Relaxed structures: MgCd2ZnO4

Biaxial strain was applied to MgCd2ZnO4 in the (11-20) plane. Positive strain is tensile. The atoms and the rest of the lattice relaxed, so that the only stress is the imposed one.

MgCd2ZnO4 (P3m1), relaxed in PBE (VASP):
{"group": "P3m1", "cell": {"a": 3.44, "c": 11.386}, "sites": [["Cd", "1c", "2/3", "1/3", 0.0042], ["Cd", "1c", "2/3", "1/3", 0.5053], ["Mg", "1a", 0, 0, 0.7502], ["O", "1a", 0, 0, 0.4247], ["O", "1a", 0, 0, 0.9228], ["O", "1c", "2/3", "1/3", 0.2006], ["O", "1c", "2/3", "1/3", 0.7014], ["Zn", "1a", 0, 0, 0.2515]]}

MgCd2ZnO4 (P3m1), -0.5% biaxial strain in the (11-20) plane, relaxed in PBE (VASP):
{"group": "Cm", "cell": {"a": 5.929, "b": 3.461, "c": 11.33, "beta": 90.0}, "sites": [["Cd", "2a", 0.1658, 0.5, 0.505], ["Cd", "2a", 0.166, 0.5, 0.0039], ["Mg", "2a", 0.0004, 0, 0.7499], ["O", "2a", 0.0014, 0, 0.4249], ["O", "2a", 0.0015, 0, 0.923], ["O", "2a", 0.1656, 0.5, 0.201], ["O", "2a", 0.1658, 0.5, 0.7017], ["Zn", "2a", 0.0002, 0, 0.2511]]}

MgCd2ZnO4 (P3m1), -1% biaxial strain in the (11-20) plane, relaxed in PBE (VASP):
{"group": "Cm", "cell": {"a": 5.899, "b": 3.483, "c": 11.273, "beta": 90.0}, "sites": [["Cd", "2a", 0.1649, 0.5, 0.5046], ["Cd", "2a", 0.1652, 0.5, 0.0036], ["Mg", "2a", 0.0008, 0, 0.7497], ["O", "2a", 0.0028, 0, 0.4252], ["O", "2a", 0.0031, 0, 0.9233], ["O", "2a", 0.1645, 0.5, 0.2014], ["O", "2a", 0.1648, 0.5, 0.7021], ["Zn", "2a", 0.0005, 0, 0.2507]]}

MgCd2ZnO4 (P3m1), -1.5% biaxial strain in the (11-20) plane, relaxed in PBE (VASP):
{"group": "Cm", "cell": {"a": 5.87, "b": 3.505, "c": 11.216, "beta": 90.0}, "sites": [["Cd", "2a", 0.164, 0.5, 0.5043], ["Cd", "2a", 0.1645, 0.5, 0.0033], ["Mg", "2a", 0.0013, 0, 0.7494], ["O", "2a", 0.0043, 0, 0.4255], ["O", "2a", 0.0047, 0, 0.9236], ["O", "2a", 0.1632, 0.5, 0.2018], ["O", "2a", 0.164, 0.5, 0.7024], ["Zn", "2a", 0.0006, 0, 0.2503]]}

MgCd2ZnO4 (P3m1), -1.5% biaxial strain in the (11-20) plane, other dimensions held, relaxed in PBE (VASP):
{"group": "Cm", "cell": {"a": 5.87, "b": 3.44, "c": 11.216, "beta": 90.0}, "sites": [["Cd", "2a", 0.1654, 0.5, 0.5054], ["Cd", "2a", 0.1659, 0.5, 0.0042], ["Mg", "2a", 0.0004, 0, 0.7495], ["O", "2a", 0.0018, 0, 0.4247], ["O", "2a", 0.0024, 0, 0.9228], ["O", "2a", 0.1651, 0.5, 0.2014], ["O", "2a", 0.1652, 0.5, 0.7023], ["Zn", "2a", 0.0004, 0, 0.2504]]}
